Crystal record: Ti2Ta3Ru3 (R-3m)

This crystal was modelled from Nb2W3Ru3 (R-3m; itself made from NbRu3 by substitution) by replacing W by Ta, then replacing Nb by Ti.

How was it computed?
Structure relaxed by PBE in the program Quantum ESPRESSO. Also run on that structure: LAK (VASP). Relaxed separately: the machine-learned potential PET-OMAD-S.

Computing times, on virtual CPUs of a shared server
Method | k-points | One run
PBE (Quantum ESPRESSO) | 8×8×8 | 3.1 min on 8 CPUs
LAK (VASP) | 8×8×8 | not given
PET-OMAD-S | n/a | under 1 s on 1 CPU
One run is the wall time to compute the 8-atom cell from scratch, at fixed geometry with those k-points, plus any analysis of its bands, orbitals and charges, which differs between methods.

The density of states is a broadened average over interpolated bands, and can be 20% or more from the value at the Fermi level itself.

What does the calculation predict?
Property | PBE | PET-OMAD-S | LAK
Formation energy (eV/atom) | −0.082 | −0.077 | n/a
Volume per atom (Å³) | 16.33 | 15.76 | n/a
Bulk modulus (GPa) | n/a | 211 | n/a
Density of states at E_F (states/eV per atom) | 0.79 | n/a | 0.68

It has no band gap in PBE, and the states at the Fermi level are mainly Ta d, Ti d and Ru d.

What is known of its stability?
At 0 K, PET-OMAD-S finds no imaginary vibration in a supercell of 64 atoms.

Where are the atoms?
The crystal is trigonal (R-3m). Its primitive cell in POSCAR format:
Ti2Ta3Ru3
1.0
3.0125 1.7392 4.1559
-3.0125 1.7392 4.1559
0 -3.4785 4.1559
Ti Ru Ta
2 3 3
Direct
0 0 0
0.5 0.5 0.5
0 0.5 0
0.5 0 0
0 0 0.5
0.5 0 0.5
0 0.5 0.5
0.5 0.5 0